Relaxed structures: MgZnGe2O6

One point defect at a time was put into MgZnGe2O6: O vacancy (4-fold site); Mg vacancy; Mg-on-Zn antisite. The perfect cell has 40 atoms. Its lattice was held, and the atoms relaxed.

A neutral O vacancy (4-fold site) in MgZnGe2O6 (R3), 40-atom cell, relaxed in PBEsol (VASP):
39
Lattice="0 5.74 4.6096 -4.971 -2.87 4.6096 4.971 -2.87 4.6096" pbc="T T T"
Ge 0.009 -0.005 2.19
O -0.684 -1.366 3.361
O 1.517 0.073 3.359
O -0.804 1.28 3.352
Mg 2.593 -1.425 4.162
Mg -2.5 -1.421 4.263
Mg 0.003 2.846 4.279
Zn 0.134 -0.302 5.352
O -1.704 -2.674 5.816
O 3.307 -2.632 5.817
O -4.017 -1.553 5.835
O -1.832 -0.089 5.834
O 3.055 -0.104 5.811
O 0.838 1.574 5.846
O -1.508 2.733 5.817
O 0.609 4.221 5.826
Ge 0.056 -2.711 6.601
Ge -2.5 1.425 6.752
Ge 2.474 1.45 6.767
Ge -2.502 -1.441 7.101
Ge -0.022 2.86 7.095
Ge 2.578 -1.415 7.157
O -0.61 -4.164 7.909
O 1.552 -2.723 7.921
O 1.797 0.066 7.946
O -3.33 2.714 7.937
O -0.869 -1.593 7.984
O -3.176 0.077 7.962
O -0.987 1.53 7.96
O 3.991 1.545 7.955
O 1.627 2.723 7.967
Mg -0.014 0.006 8.873
Zn -0.023 -2.868 9.625
Zn -2.512 1.435 9.68
Zn 2.495 1.439 9.717
O 0.844 -1.241 10.423
O -1.517 -0.121 10.436
O 0.638 1.373 10.379
Ge 0.005 0.042 11.686

A neutral Mg vacancy in MgZnGe2O6 (R3), 40-atom cell, spin-polarized, relaxed in PBEsol (VASP):
{"group": "R3", "cell": {"a": 9.942, "c": 13.829}, "sites": [["Ge", "3a", 0, 0, 0.1612], ["Ge", "3a", 0, 0, 0.8465], ["Ge", "9b", 0.1653, 0.8308, 0.1773], ["Ge", "9b", 0.166, 0.3342, 0.4856], ["Mg", "9b", 0.1676, 0.3353, 0.6914], ["O", "9b", 0.0096, 0.1891, 0.5769], ["O", "9b", 0.0096, 0.6889, 0.5809], ["O", "9b", 0.0162, 0.844, 0.0921], ["O", "9b", 0.017, 0.1639, 0.2414], ["O", "9b", 0.0209, 0.3454, 0.0886], ["O", "9b", 0.1482, 0.6761, 0.091], ["O", "9b", 0.1565, 0.1459, 0.7578], ["O", "9b", 0.1756, 0.491, 0.5781], ["Zn", "3a", 0, 0, 0.633], ["Zn", "9b", 0.1738, 0.8241, 0.9723]]}

A neutral Mg-on-Zn antisite in MgZnGe2O6 (R3), 40-atom cell, relaxed in PBEsol (VASP):
{"group": "R3", "cell": {"a": 9.942, "c": 13.829}, "sites": [["Ge", "3a", 0, 0, 0.1542], ["Ge", "3a", 0, 0, 0.8457], ["Ge", "9b", 0.0005, 0.5002, 0.1537], ["Ge", "9b", 0.1664, 0.3344, 0.1779], ["Mg", "3a", 0, 0, 0.359], ["Mg", "3a", 0, 0, 0.6408], ["Mg", "9b", 0.1676, 0.8321, 0.6921], ["O", "9b", 0.0088, 0.6902, 0.5785], ["O", "9b", 0.0092, 0.1887, 0.5781], ["O", "9b", 0.0154, 0.1585, 0.2458], ["O", "9b", 0.0191, 0.3442, 0.091], ["O", "9b", 0.0202, 0.8449, 0.0914], ["O", "9b", 0.155, 0.6754, 0.0904], ["O", "9b", 0.1575, 0.1459, 0.7568], ["O", "9b", 0.1751, 0.0233, 0.9121], ["Zn", "9b", 0.1669, 0.8327, 0.9655]]}
